LuScIn2N4 (Cmmm)

This crystal was built from YScIn2N4 (Cmmm; itself made from ScN by substitution) by replacing Y by Lu.

How was it computed?
The geometry is from HSE06 (our DFT code, 420 eV cutoff) under symmetry constraints. Values from r2SCAN (our DFT code) and the machine-learned potential MACE-MPA-0 follow a separate relaxation.

Computing times, on virtual CPUs of a shared AMD EPYC server
Method | k-points | One run
HSE06 (our DFT code) | 7×7×11 | 37 s on 8 CPUs
r2SCAN (our DFT code) | 7×7×12 | 72 s on 1 CPU
SCAN (VASP) | 7×7×12 | not given
TM (VASP) | 7×7×12 | not given
MACE-MPA-0 | n/a | under 1 s on 1 CPU
One run is the wall time to compute the 8-atom cell from scratch, at fixed geometry with those k-points, plus any analysis of its bands, orbitals and charges, which differs between methods.

Where are the atoms?
{"space_group": "Cmmm (No. 65)", "abc_angstrom": [6.55, 9.309, 3.275], "angles": [90, 90, 90], "sites": [["N", "4g", 0.2425, 0, 0], ["N", "4j", 0, 0.2456, 0.5], ["Sc", "2d", 0, 0, 0.5], ["Lu", "2c", 0, 0.5, 0.5], ["In", "4e", 0.25, 0.25, 0]]}

Lu has 6 N at 2.35 to 2.37 Å; Sc has 6 N at 2.28 to 2.29 Å; In has 6 N at 2.32 to 2.33 Å.

What does the calculation predict?
Property | HSE06 | r2SCAN | MACE-MPA-0
Band gap (eV) | 1.16 | 0.62 | n/a
Formation energy (eV/atom) | −0.818 | −0.985 | −0.827
Volume per atom (Å³) | 12.48 | 12.54 | 12.62
Bulk modulus (GPa) | n/a | n/a | 184
Harmonic-mean electron mass (m_e) | n/a | 0.098 | n/a
Shear modulus (GPa) | n/a | n/a | 125

In HSE06 the gap is indirect. Local-orbital PBEsol in the program SIESTA disagrees on the band gap, giving 0.12 eV. All-electron PBEsol in the program FLEUR disagrees on the band gap, giving 0.18 eV.

What is known of its stability?
At 0 K, HSE06 finds no imaginary vibration at the zone centre.